Crystal record: BaVF5 (Pmma)

The starting structure is that of SrSbF5 (Pbcm), with Sb replaced by V, and Sr replaced by Ba.

Method
VASP relaxed the atoms and the lattice in PBE+U, with PBE PAW potentials (F, V_pv, Ba_sv_GW), a 520 eV cutoff, Gaussian smearing of 0.05 eV, U = 3.25 eV on V d and 4×3×2 k-points along the computed cell's own vectors. r2SCAN was run once at that geometry, with no U, from the same starting spins. The spins are collinear and spin–orbit coupling is left out, so no moment has an orbital part. An atom's moment is the part within a sphere round it, so the atoms' moments needn't add up to the cell's. In a test, such moments on V to Ni lay typically 0.2 to 0.4 μB from measured ordered moments. In a test, a search of spin orders like the one below ended with antiparallel spins for three in four known antiferromagnets, and with parallel ones for seven in eight ferromagnets.

Computing times, on virtual CPUs of a shared Intel Xeon server
Method | k-points | Work | Runs | Total CPU time
PBE+U (VASP) | 4×3×2 | 1 cell of 28 atoms, relaxed | 4 | 4.9 h
r2SCAN (VASP) | 4×3×2 | 1 cell of 28 atoms, fixed geometry | 1 | 1.9 h
A total includes any relaxation, mostly from another method's geometry, and further runs for band edges, spin states, other properties or references, whose cells and meshes can differ.

A machine-learned potential finds that the relaxed structure, once disturbed, distorts and gains about 5 meV per atom or more. The atoms moved far, or the cell changed much in shape, as it relaxed. So its bonds may not be those of the starting structure. The PBE+U formation energy is against the pure elements, each relaxed by the same method but with no U on V. It includes the fitted corrections of Wang et al. (2021) that the Materials Project uses: −0.462 eV for each F and −1.700 eV for each V. In a test on known compounds, such values lay typically 0.05 eV per atom from measured enthalpies, and over 0.18 in one case of ten. It doesn't show whether the crystal is stable against other compounds.

Results
Property | Method and value
Net spin moment of the 28-atom cell | PBE+U gives 8.00 μB, r2SCAN gives 8.00 μB
Formation energy | PBE+U gives −3.676 eV/atom
Volume | PBE+U gives 15.97 Å³ per atom

In PBE+U the state given has parallel spins, and a gap at the computed k-points. Its spins started with sizes of 3 μB on V. The crystal was first relaxed from a start with parallel spins, and two other patterns of signs were then tried at that geometry. The first state is the one given. The nearest other had antiparallel spins that cancel, and lay within 1 meV per atom of V of it, above or below. So small a difference leaves the true order open. The relaxation kept the symmetry of the atoms and their starting spins. Any distortions of under 0.02 Å were then averaged out. The crystal started in the space group Pbcm and ended in Pmma.

Structure
The crystal is orthorhombic, Pmma (No. 51), with a = 7.708 Å, b = 5.491 Å, c = 5.284 Å. These and the sites are of the conventional cell, and the computed one has 28 atoms.

Element | Site | Position | Spin moment in PBE+U (μB) | Spin moment in r2SCAN (μB)
F | 8l | 0.0483, 0.2468, 0.2530 | 0.00 | 0.00
F | 2f | 1/4, 1/2, 0.6380 | 0.01 | 0.02
V | 2d | 0, 1/2, 1/2 | 1.90 | 1.87
Ba | 2e | 3/4, 0, 0.0775 | 0.00 | 0.00